CsTlCu2Br4 (I222)

This crystal was modelled from CsTlCu2Cl4 (I222) by replacing Cl by Br.

Method
Structure relaxed by r2SCAN in our DFT code. Relaxed separately: the hybrid HSE06 (our DFT code), PBEsol (our DFT code) and r2SCAN+SOC (our DFT code).

Computing times, on virtual CPUs of a shared AMD EPYC server
Method | k-points | One run
r2SCAN (our DFT code) | 5×5×5 | 90 s on 1 CPU
r2SCAN (GPAW) | 5×5×5 | not given
PBEsol (our DFT code) | 5×5×5 | 66 s on 1 CPU
r2SCAN+SOC (our DFT code) | 5×5×5 | 2.5 min on 2 CPUs
HSE06 (our DFT code) | 3×3×3 | 96 s on 1 CPU
One run is the wall time to compute the 8-atom cell from scratch, at fixed geometry with those k-points, plus any analysis of its bands, orbitals and charges, which differs between methods. Semilocal runs correct the energies, forces and stresses of HSE06 (our DFT code) for a coarse k-mesh, and a single run's time leaves them out.

The formation energy's elemental references include the Br2 molecule.

Structure
Orthorhombic, I222 (No. 23), with a = 7.859 Å, b = 8.416 Å, c = 8.433 Å
Br 8k (0.204, 0.205, 0.318)
Cu 4h (0, 0.156, 1/2)
Cs 2a (0, 0, 0)
Tl 2d (0, 1/2, 0)

Properties
Property | Method and value
Band gap (eV) | r2SCAN gives 2.82, HSE06 gives 4.16, PBEsol gives 2.55, r2SCAN+SOC gives 2.37
Formation energy (eV/atom) | r2SCAN gives −0.999, HSE06 gives −1.004, PBEsol gives −0.839, r2SCAN+SOC gives −0.975
Volume per atom (Å³) | r2SCAN gives 34.86, HSE06 gives 37.60, PBEsol gives 33.24, r2SCAN+SOC gives 34.85
Bulk modulus (GPa) | PBEsol gives 9
Harmonic-mean electron mass (m_e) | r2SCAN+SOC gives 0.873
Harmonic-mean hole mass (m_e) | r2SCAN gives 2.65, PBEsol gives 2.41, r2SCAN+SOC gives 2.67
Mean electronic permittivity | PBEsol gives 3.95
Shear modulus (GPa) | PBEsol gives 2
Debye temperature from elasticity (K) | PBEsol gives 73

In r2SCAN the gap is indirect; the valence edge is mainly Cu d.

Stability
At 0 K, r2SCAN finds no imaginary vibration at the zone centre, though PBEsol finds a vibration that is very soft or unstable.